Relaxed structures: Sn2TiO4

In Sn2TiO4, one Ti atom in 4 was replaced by Si, As or Lu. All runs used one cell of 28 atoms, in which the atoms and the lattice relaxed.

Si substituting for Ti in Sn2TiO4 (P42/mbc), 1 in 4, relaxed in r2SCAN:
{"group": "C222", "cell": {"a": 11.924, "b": 12.013, "c": 5.84}, "sites": [["O", "4e", 0.1504, 0.5, 0], ["O", "4f", 0.1633, 0.5, 0.5], ["O", "4g", 0, 0.164, 0], ["O", "4h", 0, 0.1658, 0.5], ["O", "8l", 0.0087, 0.3969, 0.7679], ["O", "8l", 0.1107, 0.0105, 0.2494], ["Si", "2b", 0, 0.5, 0], ["Sn", "8l", 0.096, 0.245, 0.2463], ["Sn", "8l", 0.2378, 0.404, 0.7559], ["Ti", "2a", 0, 0, 0], ["Ti", "2c", 0, 0.5, 0.5], ["Ti", "2d", 0, 0, 0.5]]}

Si substituting for Ti in Sn2TiO4 (P42/mbc), 1 in 4, relaxed in PBEsol:
{"group": "C222", "cell": {"a": 11.849, "b": 11.948, "c": 5.834}, "sites": [["O", "4e", 0.1511, 0.5, 0], ["O", "4f", 0.1635, 0.5, 0.5], ["O", "4g", 0, 0.164, 0], ["O", "4h", 0, 0.1657, 0.5], ["O", "8l", 0.0097, 0.3962, 0.7671], ["O", "8l", 0.1111, 0.0117, 0.2495], ["Si", "2b", 0, 0.5, 0], ["Sn", "8l", 0.0978, 0.2449, 0.2464], ["Sn", "8l", 0.2382, 0.4022, 0.7557], ["Ti", "2a", 0, 0, 0], ["Ti", "2c", 0, 0.5, 0.5], ["Ti", "2d", 0, 0, 0.5]]}

Si substituting for Ti in Sn2TiO4 (P42/mbc), 1 in 4, relaxed in HSE06:
{"group": "C222", "cell": {"a": 11.929, "b": 12.023, "c": 5.83}, "sites": [["O", "4e", 0.1502, 0.5, 0], ["O", "4f", 0.1625, 0.5, 0.5], ["O", "4g", 0, 0.1634, 0], ["O", "4h", 0, 0.165, 0.5], ["O", "8l", 0.0083, 0.3974, 0.7671], ["O", "8l", 0.1097, 0.0095, 0.2494], ["Si", "2b", 0, 0.5, 0], ["Sn", "8l", 0.0957, 0.2441, 0.2464], ["Sn", "8l", 0.2367, 0.404, 0.7559], ["Ti", "2a", 0, 0, 0], ["Ti", "2c", 0, 0.5, 0.5], ["Ti", "2d", 0, 0, 0.5]]}

As substituting for Ti in Sn2TiO4 (P42/mbc), 1 in 4, spin-polarized, relaxed in r2SCAN:
{"group": "C222", "cell": {"a": 12.029, "b": 12.056, "c": 5.947}, "sites": [["As", "2c", 0, 0.5, 0.5], ["O", "4e", 0.1645, 0, 0], ["O", "4f", 0.1634, 0, 0.5], ["O", "4g", 0, 0.3357, 0], ["O", "4h", 0, 0.3383, 0.5], ["O", "8l", 0.0109, 0.1085, 0.25], ["O", "8l", 0.1063, 0.4903, 0.7395], ["Sn", "8l", 0.0948, 0.2578, 0.7516], ["Sn", "8l", 0.2418, 0.0953, 0.2519], ["Ti", "2a", 0, 0, 0], ["Ti", "2b", 0, 0.5, 0], ["Ti", "2d", 0, 0, 0.5]]}

As substituting for Ti in Sn2TiO4 (P42/mbc), 1 in 4, spin-polarized, relaxed in PBEsol:
{"group": "C222", "cell": {"a": 11.959, "b": 11.993, "c": 5.946}, "sites": [["As", "2c", 0, 0.5, 0.5], ["O", "4e", 0.1643, 0, 0], ["O", "4f", 0.1634, 0, 0.5], ["O", "4g", 0, 0.3358, 0], ["O", "4h", 0, 0.3363, 0.5], ["O", "8l", 0.0121, 0.1086, 0.2499], ["O", "8l", 0.1078, 0.489, 0.7456], ["Sn", "8l", 0.0965, 0.2571, 0.7523], ["Sn", "8l", 0.2413, 0.0971, 0.2512], ["Ti", "2a", 0, 0, 0], ["Ti", "2b", 0, 0.5, 0], ["Ti", "2d", 0, 0, 0.5]]}

Lu substituting for Ti in Sn2TiO4 (P42/mbc), 1 in 4, relaxed in r2SCAN:
{"group": "C222", "cell": {"a": 11.967, "b": 12.154, "c": 6.092}, "sites": [["Lu", "2c", 0, 0.5, 0.5], ["O", "4e", 0.1623, 0, 0], ["O", "4f", 0.1638, 0, 0.5], ["O", "4g", 0, 0.3321, 0], ["O", "4h", 0, 0.3183, 0.5], ["O", "8l", 0.0082, 0.1063, 0.2488], ["O", "8l", 0.1154, 0.4852, 0.7737], ["Sn", "8l", 0.0927, 0.2537, 0.7536], ["Sn", "8l", 0.2426, 0.0912, 0.2452], ["Ti", "2a", 0, 0, 0], ["Ti", "2b", 0, 0.5, 0], ["Ti", "2d", 0, 0, 0.5]]}

Lu substituting for Ti in Sn2TiO4 (P42/mbc), 1 in 4, relaxed in PBEsol:
{"group": "C222", "cell": {"a": 11.894, "b": 12.053, "c": 6.084}, "sites": [["Lu", "2c", 0, 0.5, 0.5], ["O", "4e", 0.1625, 0, 0], ["O", "4f", 0.164, 0, 0.5], ["O", "4g", 0, 0.3327, 0], ["O", "4h", 0, 0.3183, 0.5], ["O", "8l", 0.0099, 0.1067, 0.2488], ["O", "8l", 0.1158, 0.4829, 0.7734], ["Sn", "8l", 0.0947, 0.2541, 0.7539], ["Sn", "8l", 0.2427, 0.0929, 0.2452], ["Ti", "2a", 0, 0, 0], ["Ti", "2b", 0, 0.5, 0], ["Ti", "2d", 0, 0, 0.5]]}

Lu substituting for Ti in Sn2TiO4 (P42/mbc), 1 in 4, relaxed in HSE06:
{"group": "C222", "cell": {"a": 11.956, "b": 12.17, "c": 6.097}, "sites": [["Lu", "2c", 0, 0.5, 0.5], ["O", "4e", 0.1614, 0, 0], ["O", "4f", 0.1629, 0, 0.5], ["O", "4g", 0, 0.332, 0], ["O", "4h", 0, 0.3175, 0.5], ["O", "8l", 0.0068, 0.1055, 0.2487], ["O", "8l", 0.1148, 0.4866, 0.7752], ["Sn", "8l", 0.0921, 0.2538, 0.7539], ["Sn", "8l", 0.2418, 0.0911, 0.2446], ["Ti", "2a", 0, 0, 0], ["Ti", "2b", 0, 0.5, 0], ["Ti", "2d", 0, 0, 0.5]]}
